Relaxed structures: Zr3FeAl3Si2

The amount of Hf in Zr3FeAl3Si2 was varied, by putting it in place of one Zr atom in cells of 27 and 18 atoms. In each cell the atoms and the lattice relaxed.

Zr3FeAl3Si2 (P-62m), relaxed in r2SCAN-L (VASP):
{"group": "P-62m", "cell": {"a": 6.577, "c": 3.93}, "sites": [["Al", "3g", 0, 0.7643, 0.5], ["Fe", "1a", 0, 0, 0], ["Si", "2d", "1/3", "2/3", 0.5], ["Zr", "3f", 0, 0.3995, 0]]}

Zr3FeAl3Si2 (P-62m), relaxed in r2SCAN+rVV10+SOC (our DFT code):
{"group": "P-62m", "cell": {"a": 6.584, "c": 3.922}, "sites": [["Al", "3g", 0, 0.7642, 0.5], ["Fe", "1a", 0, 0, 0], ["Si", "2d", "1/3", "2/3", 0.5], ["Zr", "3f", 0, 0.3982, 0]]}

Zr3FeAl3Si2 (P-62m), relaxed in HSE06 (our DFT code):
{"group": "P-62m", "cell": {"a": 6.591, "c": 3.914}, "sites": [["Al", "3g", 0, 0.7628, 0.5], ["Fe", "1a", 0, 0, 0], ["Si", "2d", "1/3", "2/3", 0.5], ["Zr", "3f", 0, 0.3929, 0]]}

Hf substituting for Zr in Zr3FeAl3Si2 (P-62m), 11.1% Hf, relaxed in r2SCAN (our DFT code):
27
Lattice="-6.6001 0 -3.9234 3.3 5.7033 -3.9234 3.3 -5.7033 -3.9234" pbc="T T T"
Al 0.781 -1.344 -9.808
Al -1.555 0 -9.813
Al 0.781 1.344 -9.808
Zr -1.315 -2.272 -7.846
Fe -0.009 0 -7.848
Zr 2.618 0 -7.841
Zr -1.315 2.272 -7.846
Si -0.002 -3.811 -5.886
Si -3.303 -1.893 -5.883
Si 3.3 -1.903 -5.889
Al 0.777 -1.348 -5.886
Al -1.559 0 -5.882
Al 0.777 1.348 -5.886
Si -3.303 1.893 -5.883
Si 3.3 1.903 -5.889
Si -0.002 3.811 -5.886
Zr 1.987 -3.436 -3.924
Zr -1.317 -2.261 -3.925
Fe -6.573 0 -3.923
Hf -3.978 0 -3.923
Fe 0.007 0 -3.922
Zr 2.625 0 -3.932
Zr -1.317 2.261 -3.925
Zr 1.987 3.436 -3.924
Al 0.782 -1.343 -1.959
Al -1.555 0 -1.958
Al 0.782 1.343 -1.959

Hf substituting for Zr in Zr3FeAl3Si2 (P-62m), 11.1% Hf, relaxed in PBEsol (our DFT code):
27
Lattice="-6.5687 0 -3.8918 3.2844 5.6768 -3.8919 3.2844 -5.6768 -3.8919" pbc="T T T"
Al 0.776 -1.34 -9.727
Al -1.548 0 -9.734
Al 0.776 1.34 -9.727
Zr -1.317 -2.278 -7.783
Fe -0.008 0 -7.784
Zr 2.623 0 -7.777
Zr -1.317 2.278 -7.783
Si -0.002 -3.792 -5.837
Si -3.287 -1.885 -5.837
Si 3.284 -1.894 -5.841
Al 0.774 -1.342 -5.839
Al -1.552 0 -5.836
Al 0.774 1.342 -5.839
Si -3.287 1.885 -5.837
Si 3.284 1.894 -5.841
Si -0.002 3.792 -5.837
Zr 1.97 -3.404 -3.892
Zr -1.319 -2.267 -3.894
Fe -6.54 0 -3.891
Hf -3.946 0 -3.892
Fe 0.006 0 -3.89
Zr 2.63 0 -3.901
Zr -1.319 2.267 -3.894
Zr 1.97 3.404 -3.892
Al 0.778 -1.339 -1.946
Al -1.547 0 -1.941
Al 0.778 1.339 -1.946

Hf substituting for Zr in Zr3FeAl3Si2 (P-62m), 11.1% Hf, relaxed in r2SCAN-L (VASP):
27
Lattice="-6.5805 0 -3.9255 3.29 5.6847 -3.9251 3.29 -5.6847 -3.9251" pbc="T T T"
Al 0.778 -1.338 -9.811
Al -1.546 0 -9.817
Al 0.778 1.338 -9.811
Zr -1.32 -2.28 -7.851
Fe -0.008 0 -7.852
Zr -1.32 2.28 -7.851
Zr 2.624 0 -7.843
Si -0.003 -3.8 -5.887
Si -3.293 -1.887 -5.887
Si 3.289 -1.897 -5.891
Al 0.77 -1.342 -5.888
Al -1.554 0 -5.887
Al 0.77 1.342 -5.888
Si -3.293 1.887 -5.887
Si 3.289 1.897 -5.891
Si -0.003 3.8 -5.887
Zr 1.973 -3.412 -3.925
Zr -1.322 -2.267 -3.927
Fe -6.545 0 -3.925
Hf -3.95 0 -3.926
Fe 0.004 0 -3.922
Zr 2.631 0 -3.935
Zr -1.322 2.267 -3.927
Zr 1.973 3.412 -3.925
Al 0.78 -1.337 -1.962
Al -1.547 0 -1.956
Al 0.78 1.337 -1.962

Hf substituting for Zr in Zr3FeAl3Si2 (P-62m), 11.1% Hf, relaxed in r2SCAN+rVV10+SOC (our DFT code):
27
Lattice="-6.5862 0 -3.9156 3.2931 5.6907 -3.9156 3.2931 -5.6907 -3.9156" pbc="T T T"
Al 0.779 -1.341 -9.789
Al -1.551 0 -9.793
Al 0.779 1.341 -9.789
Zr -1.315 -2.272 -7.83
Fe -0.008 0 -7.833
Zr 2.618 0 -7.825
Zr -1.315 2.272 -7.83
Si -0.002 -3.803 -5.875
Si -3.296 -1.889 -5.87
Si 3.292 -1.899 -5.877
Al 0.775 -1.345 -5.875
Al -1.556 0 -5.87
Al 0.775 1.345 -5.875
Si -3.296 1.889 -5.87
Si 3.292 1.899 -5.877
Si -0.002 3.803 -5.875
Zr 1.98 -3.423 -3.916
Zr -1.317 -2.261 -3.918
Fe -6.558 0 -3.915
Hf -3.964 0 -3.915
Fe 0.008 0 -3.914
Zr 2.625 0 -3.924
Zr -1.317 2.261 -3.918
Zr 1.98 3.423 -3.916
Al 0.781 -1.34 -1.955
Al -1.551 0 -1.955
Al 0.781 1.34 -1.955

Hf substituting for Zr in Zr3FeAl3Si2 (P-62m), 11.1% Hf, relaxed in HSE06 (our DFT code):
27
Lattice="-6.5958 0 -3.9085 3.2979 5.7035 -3.9085 3.2979 -5.7035 -3.9085" pbc="T T T"
Al 0.785 -1.353 -9.771
Al -1.566 0 -9.774
Al 0.785 1.353 -9.771
Zr -1.296 -2.238 -7.817
Fe -0.007 0 -7.819
Zr 2.582 0 -7.811
Zr -1.296 2.238 -7.817
Si -0.001 -3.808 -5.861
Si -3.3 -1.897 -5.863
Si 3.297 -1.903 -5.865
Al 0.782 -1.357 -5.863
Al -1.568 0 -5.863
Al 0.782 1.357 -5.863
Si -3.3 1.897 -5.863
Si 3.297 1.903 -5.865
Si -0.001 3.808 -5.861
Zr 2.003 -3.468 -3.908
Zr -1.297 -2.231 -3.91
Fe -6.576 0 -3.909
Hf -4.005 0 -3.909
Fe 0.002 0 -3.908
Zr 2.587 0 -3.915
Zr -1.297 2.231 -3.91
Zr 2.003 3.468 -3.908
Al 0.786 -1.352 -1.953
Al 0.786 1.352 -1.953
Al -1.565 0 -1.949

Hf substituting for Zr in Zr3FeAl3Si2 (P-62m), 16.7% Hf, relaxed in r2SCAN (our DFT code):
{"group": "Amm2", "cell": {"a": 7.846, "b": 11.393, "c": 6.597}, "sites": [["Al", "4c", 0.2491, 0, 0.7644], ["Al", "8f", 0.2494, 0.1178, 0.1183], ["Fe", "2a", 0, 0, 0.0039], ["Fe", "2b", 0.5, 0, 0.9997], ["Hf", "2a", 0, 0, 0.3973], ["Si", "8f", 0.2493, 0.166, 0.4996], ["Zr", "2b", 0.5, 0, 0.3977], ["Zr", "4d", 0, 0.1988, 0.7999], ["Zr", "4e", 0.5, 0.199, 0.8007]]}

Hf substituting for Zr in Zr3FeAl3Si2 (P-62m), 16.7% Hf, relaxed in PBEsol (our DFT code):
{"group": "Amm2", "cell": {"a": 7.781, "b": 11.344, "c": 6.569}, "sites": [["Al", "4c", 0.2491, 0, 0.7643], ["Al", "8f", 0.2497, 0.118, 0.1182], ["Fe", "2a", 0, 0, 0.0041], ["Fe", "2b", 0.5, 0, 0.9996], ["Hf", "2a", 0, 0, 0.3986], ["Si", "8f", 0.2494, 0.1661, 0.4996], ["Zr", "2b", 0.5, 0, 0.3998], ["Zr", "4d", 0, 0.1999, 0.7991], ["Zr", "4e", 0.5, 0.2001, 0.7998]]}

Hf substituting for Zr in Zr3FeAl3Si2 (P-62m), 16.7% Hf, relaxed in r2SCAN-L (VASP):
{"group": "Amm2", "cell": {"a": 7.853, "b": 11.356, "c": 6.577}, "sites": [["Al", "4c", 0.2488, 0, 0.7645], ["Al", "8f", 0.2494, 0.1178, 0.1183], ["Fe", "2a", 0, 0, 0.0047], ["Fe", "2b", 0.5, 0, 0.9994], ["Hf", "2a", 0, 0, 0.3992], ["Si", "8f", 0.2493, 0.166, 0.4995], ["Zr", "2b", 0.5, 0, 0.3996], ["Zr", "4d", 0, 0.1998, 0.7988], ["Zr", "4e", 0.5, 0.1999, 0.7997]]}

Hf substituting for Zr in Zr3FeAl3Si2 (P-62m), 16.7% Hf, relaxed in r2SCAN+rVV10+SOC (our DFT code):
{"group": "Amm2", "cell": {"a": 7.829, "b": 11.368, "c": 6.584}, "sites": [["Al", "4c", 0.2489, 0, 0.7644], ["Al", "8f", 0.2494, 0.1179, 0.1183], ["Fe", "2a", 0, 0, 0.0042], ["Fe", "2b", 0.5, 0, 0.9997], ["Hf", "2a", 0, 0, 0.3979], ["Si", "8f", 0.2492, 0.166, 0.4995], ["Zr", "2b", 0.5, 0, 0.3984], ["Zr", "4d", 0, 0.1992, 0.7995], ["Zr", "4e", 0.5, 0.1993, 0.8004]]}

Hf substituting for Zr in Zr3FeAl3Si2 (P-62m), 16.7% Hf, relaxed in HSE06 (our DFT code):
{"group": "Amm2", "cell": {"a": 7.82, "b": 11.391, "c": 6.594}, "sites": [["Al", "4c", 0.2496, 0, 0.763], ["Al", "8f", 0.2496, 0.1185, 0.1188], ["Fe", "2a", 0, 0, 0.0027], ["Fe", "2b", 0.5, 0, 0.0001], ["Hf", "2a", 0, 0, 0.3931], ["Si", "8f", 0.2496, 0.1663, 0.4997], ["Zr", "2b", 0.5, 0, 0.3929], ["Zr", "4d", 0, 0.196, 0.8025], ["Zr", "4e", 0.5, 0.1965, 0.8031]]}
